Relaxed structures: TaWMoSi6

Films of TaWMoSi6 with (100) faces were cut to different thicknesses. Each has the bulk's composition, and bare surfaces. Indices refer to the conventional cell of the ordered crystal (Fmm2). The in-plane lattice was held at the bulk's, and all atoms relaxed.

The (100) surface of TaWMoSi6 (Fmm2), 4.6 Å film, relaxed in r2SCAN (VASP):
18
Lattice="7.9097 -0.0158 0 -3.9408 6.8581 0 0 0 15.2794" pbc="T T F"
Si -0.811 3.371 6.316
Si 0.64 5.873 6.316
Si 0.711 1.08 6.377
Si 3.384 5.689 6.377
Si 3.37 1.188 6.526
Si 4.61 3.327 6.526
Ta 1.893 3.474 6.636
Mo -1.951 5.704 6.553
W 6.014 1.084 6.887
W 0.089 4.521 8.392
Ta 7.819 0.037 8.644
Mo 3.974 2.267 8.726
Si -2.556 4.625 8.753
Si -1.315 6.764 8.753
Si 1.4 2.268 8.903
Si 2.695 4.501 8.903
Si -1.345 2.452 8.963
Si 1.173 6.792 8.963

The (100) surface of TaWMoSi6 (Fmm2), 4.6 Å film, relaxed in PBEsol (GPAW):
18
Lattice="7.9004 0.0007 0 -3.9219 6.8583 0 0 0 15.2794" pbc="T T F"
Si -0.802 3.355 6.324
Si 0.668 5.89 6.324
Si 0.724 1.098 6.398
Si 3.385 5.686 6.398
Si 3.351 1.183 6.495
Si 4.615 3.362 6.495
Ta 1.891 3.486 6.636
Mo -1.943 5.71 6.607
W 6.014 1.095 6.896
W 0.103 4.523 8.383
Ta 7.802 0.058 8.643
Mo 3.968 2.281 8.673
Si -2.56 4.612 8.785
Si -1.296 6.791 8.785
Si 1.396 2.256 8.881
Si 2.713 4.527 8.881
Si -1.321 2.46 8.956
Si 1.187 6.784 8.956

The (100) surface of TaWMoSi6 (Fmm2), 6.8 Å film, relaxed in r2SCAN (VASP):
27
Lattice="7.9097 -0.0158 0 -3.9408 6.8581 0 0 0 17.5588" pbc="T T F"
Si 0.618 1.105 6.439
Si 3.317 5.757 6.439
Si 3.379 1.14 6.491
Si 4.656 3.343 6.491
Ta 1.993 3.416 6.482
Si -0.673 3.477 6.482
Si 0.616 5.701 6.482
W 5.961 1.114 6.673
Mo -1.989 5.726 6.656
Si 5.241 0.007 8.779
Ta 7.903 -0.012 8.779
Si 1.346 2.314 8.779
Mo 3.946 2.283 8.779
Si 6.566 2.289 8.779
Si 2.629 4.525 8.779
Si -2.606 4.571 8.779
W 0.018 4.562 8.779
Si -1.293 6.835 8.779
W 5.961 1.114 10.886
Mo -1.989 5.726 10.903
Si 0.618 1.105 11.12
Si 3.379 1.14 11.068
Si 4.656 3.343 11.068
Ta 1.993 3.416 11.077
Si -0.673 3.477 11.077
Si 0.616 5.701 11.077
Si 3.317 5.757 11.12

The (100) surface of TaWMoSi6 (Fmm2), 6.8 Å film, relaxed in PBEsol (GPAW):
27
Lattice="7.9004 0.0007 0 -3.9219 6.8583 0 0 0 17.5588" pbc="T T F"
Si 0.638 1.111 6.449
Si 3.331 5.754 6.449
Si 3.357 1.143 6.5
Ta 1.989 3.429 6.489
Si 4.653 3.378 6.5
Si -0.675 3.467 6.491
Si 0.634 5.724 6.491
W 5.954 1.13 6.67
Mo -1.968 5.725 6.665
Si 5.242 0.014 8.779
Ta 7.898 0.002 8.779
Si 1.349 2.318 8.779
Mo 3.95 2.292 8.779
Si 6.57 2.302 8.779
Si 2.636 4.537 8.779
Si -2.599 4.567 8.779
W 0.025 4.569 8.779
Si -1.276 6.847 8.779
W 5.954 1.13 10.888
Mo -1.968 5.725 10.894
Si 0.638 1.111 11.11
Si 3.357 1.143 11.059
Ta 1.989 3.429 11.07
Si 4.653 3.378 11.059
Si -0.675 3.467 11.068
Si 0.634 5.724 11.068
Si 3.331 5.754 11.11

The (100) surface of TaWMoSi6 (Fmm2), 9.1 Å film, relaxed in r2SCAN (VASP):
36
Lattice="7.9097 -0.0158 0 -3.9408 6.8581 0 0 0 19.8383" pbc="T T F"
Si 0.613 1.102 6.426
Ta 1.992 3.417 6.434
Si 3.317 5.763 6.426
Si 3.377 1.141 6.492
Si 4.655 3.344 6.492
Si -0.676 3.46 6.484
Si 0.63 5.711 6.484
Mo -1.966 5.713 6.624
W 5.946 1.123 6.671
Si 1.336 2.297 8.721
Si 2.638 4.542 8.721
Si 5.252 0.001 8.786
Ta 7.906 -0.014 8.767
Mo 3.948 2.282 8.8
Si 6.575 2.283 8.786
Si -2.615 4.571 8.761
W 0.014 4.564 8.782
Si -1.297 6.843 8.761
Mo -1.978 5.719 11.039
Si 0.654 1.121 11.117
Si 3.311 1.134 11.078
W 5.939 1.127 11.056
Si -0.673 3.438 11.052
Ta 1.981 3.423 11.071
Si 4.629 3.406 11.078
Si 0.65 5.72 11.052
Si 3.321 5.719 11.117
Mo 3.959 2.276 13.214
W 0.021 4.56 13.167
Si -2.548 4.578 13.347
Si -1.271 6.781 13.347
Si 5.249 0.023 13.354
Si 1.332 2.342 13.412
Si 6.555 2.274 13.354
Si 2.597 4.523 13.412
Ta -3.933 6.854 13.405

The (100) surface of TaWMoSi6 (Fmm2), 9.1 Å film, relaxed in PBEsol (GPAW):
36
Lattice="7.9004 0.0007 0 -3.9219 6.8583 0 0 0 19.8383" pbc="T T F"
Si 0.63 1.102 6.433
Ta 1.991 3.428 6.446
Si 3.334 5.765 6.433
Si 3.361 1.145 6.5
Si 4.653 3.373 6.5
Si -0.673 3.461 6.492
Si 0.64 5.725 6.492
Mo -1.95 5.714 6.644
W 5.942 1.137 6.672
Si 1.339 2.303 8.727
Si 2.645 4.553 8.727
Si 5.247 0.01 8.787
Ta 7.898 0.002 8.77
Mo 3.95 2.292 8.803
Si 6.575 2.299 8.787
Si -2.605 4.568 8.772
W 0.021 4.571 8.79
Si -1.28 6.852 8.772
W 5.933 1.142 11.048
Mo -1.961 5.721 11.036
Si 0.656 1.124 11.111
Si 3.306 1.139 11.067
Si -0.664 3.439 11.051
Ta 1.986 3.431 11.068
Si 4.631 3.424 11.067
Si 0.664 5.728 11.051
Si 3.329 5.732 11.111
Mo 3.961 2.286 13.194
W 0.03 4.566 13.166
Si 5.238 0.032 13.346
Si 6.552 2.296 13.346
Si -2.55 4.574 13.338
Si -1.258 6.802 13.338
Si 1.345 2.336 13.405
Si 2.619 4.532 13.405
Ta -3.92 6.857 13.392
